Crystal record: PbCd4Se5 (C2/m)

PbCd4Se5 was built from PbCd4Te5 (C2/m; itself made from CdTe by substitution) by replacing Te by Se.

Method
We optimised the atoms and lattice with plane-wave r2SCAN in our DFT code, keeping the symmetry. We then ran the hybrid HSE06 (our DFT code) on the result. For comparison we relaxed it with PBEsol (our DFT code) and the machine-learned potential SevenNet-l3i5.

Computing times, on virtual CPUs of a shared Intel Xeon (Granite Rapids) server
Method | k-points | One run
r2SCAN (our DFT code) | 7×7×7 | 2.9 min on 4 CPUs
r2SCAN (VASP) | 7×7×7 | not given
PBEsol (our DFT code) | 7×7×7 | 3.6 min on 2 CPUs
HSE06 (our DFT code) | 4×4×4 | 2.8 min on 8 CPUs
SevenNet-l3i5 | n/a | under 1 s on 1 CPU
One run is the wall time to compute the 10-atom cell from scratch, at fixed geometry with those k-points, plus any analysis of its bands, orbitals and charges, which differs between methods.

Spin-orbit coupling is left out of the properties listed below, though the crystal holds Pb.

Properties
Band gap (eV): r2SCAN gives 0.51, HSE06 gives 0.76, PBEsol gives 0.05
Formation energy (eV/atom): r2SCAN gives −0.667, PBEsol gives −0.499, SevenNet-l3i5 gives −0.497
Volume per atom (Å³): r2SCAN gives 24.13, PBEsol gives 23.35, SevenNet-l3i5 gives 24.87
Bulk modulus (GPa): SevenNet-l3i5 gives 61
Harmonic-mean electron mass (m_e): r2SCAN gives 0.252
Harmonic-mean hole mass (m_e): r2SCAN gives 0.41

In r2SCAN the gap is indirect; the valence edge is mainly Se p; the conduction edge is mainly Cd s.

Stability
At 0 K, SevenNet-l3i5 finds no imaginary vibration in a supercell of 80 atoms.

Structure
The crystal is monoclinic (C2/m). Its primitive cell in extended XYZ format, in Å:
10
Lattice="0 -4.0935 0 -6.7742 2.0467 0.0152 -1.828 2.0467 -8.6994" pbc="T T T"
Cd -3.016 -2.047 -1.798
Cd -6.095 0 -3.461
Cd -2.507 0 -5.223
Cd -5.586 2.047 -6.886
Se -1.26 0 -2.721
Se -4.301 2.047 -4.342
Se -7.342 0 -5.963
Se -3.831 0 -7.731
Se -4.772 0 -0.953
Pb 0 0 0

Cd has 6 Se at 2.80 to 2.95 Å; Pb has 6 Se at 3.00 to 3.02 Å.